Relaxed structures: CaC2

In CaC2, every Ca atom was replaced by Mg, Sr or Ba. Each began in the structure of CaC2, and the atoms and the lattice relaxed within its symmetry.

CaC2 (P-1), relaxed in PBEsol (VASP):
{"group": "P-1", "cell": {"a": 3.833, "b": 3.842, "c": 3.949, "alpha": 65.4, "beta": 63.98, "gamma": 89.32}, "sites": [["C", "2i", 0.392, 0.8878, 0.1948], ["Ca", "1c", 0, 0.5, 0]]}

CaC2 (P-1), relaxed in LDA (GPAW):
{"group": "P-1", "cell": {"a": 3.765, "b": 3.78, "c": 3.865, "alpha": 66.31, "beta": 63.9, "gamma": 89.15}, "sites": [["C", "2i", 0.3922, 0.8858, 0.1944], ["Ca", "1c", 0, 0.5, 0]]}

MgC2 (I4/mmm), relaxed in PBEsol (VASP):
{"group": "I4/mmm", "cell": {"a": 3.573, "c": 5.624}, "sites": [["C", "4e", 0, 0, 0.388], ["Mg", "2a", 0, 0, 0]]}

MgC2 (started in I4/mmm), relaxed in WC (SIESTA):
{"group": "P-1", "cell": {"a": 3.561, "b": 3.561, "c": 3.793, "alpha": 117.96, "beta": 118.0, "gamma": 90.01}, "sites": [["C", "2i", 0.1135, 0.6135, 0.2269], ["Mg", "1d", 0.5, 0, 0]]}

SrC2 (P-1), relaxed in PBEsol (VASP):
{"group": "P-1", "cell": {"a": 4.087, "b": 4.096, "c": 4.149, "alpha": 65.11, "beta": 64.41, "gamma": 88.32}, "sites": [["C", "2i", 0.3904, 0.8874, 0.178], ["Sr", "1c", 0, 0.5, 0]]}

SrC2 (P-1), relaxed in r2SCAN (VASP):
{"group": "P-1", "cell": {"a": 4.11, "b": 4.112, "c": 4.311, "alpha": 64.15, "beta": 63.93, "gamma": 89.53}, "sites": [["C", "2i", 0.1017, 0.6025, 0.8181], ["Sr", "1d", 0.5, 0, 0]]}

SrC2 (P-1), relaxed in WC (SIESTA):
{"group": "P-1", "cell": {"a": 4.061, "b": 4.065, "c": 4.361, "alpha": 64.17, "beta": 62.94, "gamma": 89.91}, "sites": [["C", "2i", 0.0977, 0.6023, 0.81], ["Sr", "1d", 0.5, 0, 0]]}

BaC2 (C2/m), relaxed in PBEsol (VASP):
{"group": "C2/m", "cell": {"a": 6.691, "b": 6.006, "c": 4.352, "beta": 128.91}, "sites": [["Ba", "2b", 0, 0.5, 0], ["C", "4i", 0.1206, 0, 0.1321]]}

SrC2 (P-1), held on the lattice of CaC2, relaxed in PBEsol (VASP):
{"group": "P-1", "cell": {"a": 3.832, "b": 3.838, "c": 3.966, "alpha": 65.15, "beta": 63.94, "gamma": 89.44}, "sites": [["C", "2i", 0.394, 0.8905, 0.194], ["Sr", "1c", 0, 0.5, 0]]}

SrC2 (P-1), held on the lattice of CaC2, relaxed in r2SCAN (VASP):
{"group": "P-1", "cell": {"a": 3.877, "b": 3.883, "c": 4.025, "alpha": 64.84, "beta": 63.8, "gamma": 89.46}, "sites": [["C", "2i", 0.3959, 0.893, 0.1916], ["Sr", "1c", 0, 0.5, 0]]}

SrC2 (P-1), held on the lattice of CaC2, relaxed in WC (SIESTA):
{"group": "P-1", "cell": {"a": 3.828, "b": 3.829, "c": 4.122, "alpha": 63.73, "beta": 63.05, "gamma": 89.97}, "sites": [["C", "2i", 0.3978, 0.8959, 0.2004], ["Sr", "1c", 0, 0.5, 0]]}
